Computed properties of Fe2PdZn (P4/mmm)

Fe2PdZn was derived from Mn2PdZn (P4/mmm; itself made from MnZn by substitution) by replacing Mn by Fe.

How was it computed?
Structure relaxed by PBEsol in the program GPAW. Also run on that structure: r2SCAN (our DFT code). Relaxed separately: the machine-learned potential SevenNet-0 and rVV10 (our DFT code).

Computing times, on virtual CPUs of a shared Intel Xeon (Granite Rapids) server
Method | k-points | One run
PBEsol (GPAW) | 9×9×7 | not given
rVV10 (our DFT code) | 9×9×7 | 84 s on 2 CPUs
r2SCAN (our DFT code) | 9×9×7 | 64 s on 6 CPUs
SevenNet-0 | n/a | under 1 s on 1 CPU
One run is the wall time to compute the 8-atom cell from scratch, at fixed geometry with those k-points, plus any analysis of its bands, orbitals and charges, which differs between methods.

A machine-learned potential finds that this structure, once disturbed, distorts and gains at least 101 meV per atom. The density of states is a broadened average over interpolated bands, and can be 20% or more from the value at the Fermi level itself. Bulk Fe2PdZn was computed with one antiparallel order, which can lower its symmetry. At its relaxed geometry under PBEsol, the parallel order ends about 105 meV per magnetic atom lower, so the moment, gap and stability given are not the ground state's. A review of the runs doubts the density of states, as the average over energy may be far from the value at the Fermi level itself, and can even change the other way.

What does the calculation predict?
Formation energy (eV/atom): PBEsol gives 0.165, SevenNet-0 gives 0.028, rVV10 gives 0.188
Volume per atom (Å³): PBEsol gives 12.90, SevenNet-0 gives 13.94, rVV10 gives 13.72
Density of states within 0.4 eV of E_F (states/eV per atom): PBEsol gives 1.27, r2SCAN gives 0.86, rVV10 gives 1.34

It has no band gap in PBEsol, and the states at the Fermi level are mainly Fe d.

What is known of its stability?
At 0 K, SevenNet-0 finds it unstable, with imaginary vibration at the zone centre (down to 85i cm⁻¹). In PBEsol it is unstable against its elements.

Where are the atoms?
The crystal is tetragonal (P4/mmm). Its 8-atom cell in extended XYZ format, in Å:
8
Lattice="-3.0723 -3.0723 0 -3.0723 3.0723 0 0 0 -5.4674" pbc="T T T"
Fe 0 0 -1.348
Fe 0 0 -4.119
Fe -3.072 0 -1.348
Fe -3.072 0 -4.119
Zn -1.536 -1.536 0
Zn -1.536 1.536 0
Pd -1.536 -1.536 -2.734
Pd -1.536 1.536 -2.734